Relaxed structures: GaSe

In a sheet of GaSe, every Se atom was replaced by S or Te. Each began in the structure of GaSe, and the atoms and the in-plane lattice relaxed within its symmetry.

A sheet of GaS, held on the lattice of GaSe, relaxed in PBEsol (VASP):
4
Lattice="3.7412 0 0 -1.8706 3.2399 0 0 0 17.7985" pbc="T T F"
S 0 2.16 6.675
Ga 0 0 7.679
Ga 0 0 10.12
S 0 2.16 11.123
